Ru3PtPdNi7 (Pmmm)

This crystal was built from Fe3PtPdNi7 (Pmmm; itself made from Ni3Fe by substitution) by replacing Fe by Ru.

Method
PBEsol: plane-wave DFT (VASP), gave the structure
SevenNet-l3i5: machine-learned potential, relaxed for itself
rMGGAC: meta-GGA DFT (VASP), at the PBEsol geometry

Computing times, on virtual CPUs of a shared AMD EPYC server
Method | k-points | One run
PBEsol (VASP) | 9×9×3 | 3.7 min on 2 CPUs
rMGGAC (VASP) | 9×9×3 | 17 min on 16 CPUs
r2SCAN (VASP) | 9×9×3 | 2.7 min on 8 CPUs
SevenNet-l3i5 | n/a | under 1 s on 1 CPU
One run is the wall time to compute the 12-atom cell from scratch, at fixed geometry with those k-points, plus any analysis of its bands, orbitals and charges, which differs between methods.

The properties listed below are for a state with no moment on Ni. rMGGAC is the meta-GGA MGGAC with a revised correlation, which also depends on the kinetic energy density. The density of states is a broadened average over interpolated bands, and can be 20% or more from the value at the Fermi level itself.

Structure
The crystal is orthorhombic (Pmmm). Its primitive cell in POSCAR format:
Ru3PtPdNi7
1.0
3.6535 0 0
0 0 -3.6538
0 10.7223 0
Ru Ni Pd Pt
3 7 1 1
Direct
0 0 0.6831
0 0 0
0 0 0.3169
0.5 0.5 0.681
0.5 0 0.8401
0 0.5 0.8409
0.5 0.5 0
0.5 0 0.1599
0 0.5 0.1591
0.5 0.5 0.319
0.5 0 0.5
0 0.5 0.5

Properties
Property | Method and value
Formation energy (eV/atom) | PBEsol gives 0.166, SevenNet-l3i5 gives 0.115
Volume per atom (Å³) | PBEsol gives 11.93, SevenNet-l3i5 gives 12.51
Bulk modulus (GPa) | SevenNet-l3i5 gives 232
Density of states within 0.4 eV of E_F (states/eV per atom) | PBEsol gives 1.76, rMGGAC gives 1.61

It has no band gap in PBEsol, and the states at the Fermi level are mainly Ni d and Ru d.

Stability
At 0 K, SevenNet-l3i5 finds no imaginary vibration in a supercell of 48 atoms. In PBEsol it is unstable against its elements.